Relaxed structures: CdO

One point defect at a time was put into CdO: O vacancy; Cd interstitial. The perfect cell has 32 atoms. Its lattice was held, and the atoms relaxed.

A neutral O vacancy in CdO (Fm-3m), 32-atom cell, relaxed in PBEsol (Quantum ESPRESSO):
{"group": "Im-3m", "cell": {"a": 9.406}, "sites": [["Cd", "8c", 0.25, 0.25, 0.25], ["Cd", "12d", 0, 0.25, 0.5], ["Cd", "12e", 0, 0, 0.2482], ["O", "6b", 0, 0, 0.5], ["O", "24h", 0, 0.2487, 0.2487]]}

A neutral Cd interstitial in CdO (Fm-3m), 32-atom cell, relaxed in PBEsol (Quantum ESPRESSO):
{"group": "I-43m", "cell": {"a": 9.406}, "sites": [["Cd", "2a", 0, 0, 0], ["Cd", "8c", 0.1585, 0.1585, 0.8415], ["Cd", "24g", 0.1181, 0.1181, 0.3724], ["O", "8c", 0.1342, 0.1342, 0.1342], ["O", "24g", 0.1124, 0.3725, 0.3725]]}
